Relaxed structures: MoP2

Films of MoP2 with (100) faces were cut to different thicknesses. Each has the bulk's composition, and bare surfaces. The in-plane lattice was held at the bulk's, and all atoms relaxed.

The (100) surface of MoP2 (C2/m), 3.7 Å film, relaxed in PBE (Quantum ESPRESSO):
6
Lattice="7.5094 0 0 0 3.1641 0 0 0 15.1982" pbc="T T F"
P 4.727 1.582 6.67
P 0.461 0 6.803
Mo 2.908 0 7.063
Mo 6.677 1.582 8.135
P 1.615 1.582 8.395
P 4.858 0 8.529

The (100) surface of MoP2 (C2/m), 7.4 Å film, relaxed in PBE (Quantum ESPRESSO):
12
Lattice="7.5094 0 0 0 3.1641 0 0 0 18.9114" pbc="T T F"
P 4.699 1.582 6.641
P 0.428 0 6.811
Mo 2.906 0 6.989
Mo 6.686 1.582 8.252
P 1.7 1.582 8.378
P 4.643 0 8.714
P 7.018 0 10.198
P 2.452 1.582 10.534
Mo 4.975 1.582 10.66
Mo 1.246 0 11.922
P 3.724 0 12.101
P 6.962 1.582 12.271

The (100) surface of MoP2 (C2/m), 11.1 Å film, relaxed in PBE (Quantum ESPRESSO):
18
Lattice="7.5094 0 0 0 3.1641 0 0 0 22.6247" pbc="T T F"
P 4.691 1.582 6.621
P 0.422 0 6.796
Mo 2.897 0 6.99
Mo 6.695 1.582 8.262
P 1.691 1.582 8.378
P 4.651 0 8.678
P 7.003 0 10.177
P 2.453 1.582 10.498
Mo 4.949 1.582 10.634
Mo 1.279 0 11.991
P 3.775 0 12.127
P 6.734 1.582 12.448
P 1.577 1.582 13.946
P 4.537 0 14.247
Mo 7.042 0 14.362
Mo 3.331 1.582 15.635
P 5.806 1.582 15.829
P 1.537 0 16.004

The (100) surface of MoP2 (C2/m), 14.9 Å film, relaxed in PBE (Quantum ESPRESSO):
24
Lattice="7.5094 0 0 0 3.1641 0 0 0 26.338" pbc="T T F"
P 4.699 1.582 6.624
P 0.428 0 6.794
Mo 2.905 0 6.99
Mo 6.699 1.582 8.264
P 1.693 1.582 8.369
P 4.654 0 8.681
P 7.007 0 10.173
P 2.457 1.582 10.486
Mo 4.946 1.582 10.637
Mo 1.287 0 11.996
P 3.767 0 12.126
P 6.75 1.582 12.413
P 1.554 1.582 13.925
P 4.537 0 14.212
Mo 7.017 0 14.342
Mo 3.358 1.582 15.701
P 5.847 1.582 15.852
P 1.297 0 16.165
P 3.65 0 17.657
P 6.611 1.582 17.969
Mo 1.605 1.582 18.074
Mo 5.399 0 19.348
P 0.367 0 19.544
P 3.605 1.582 19.714
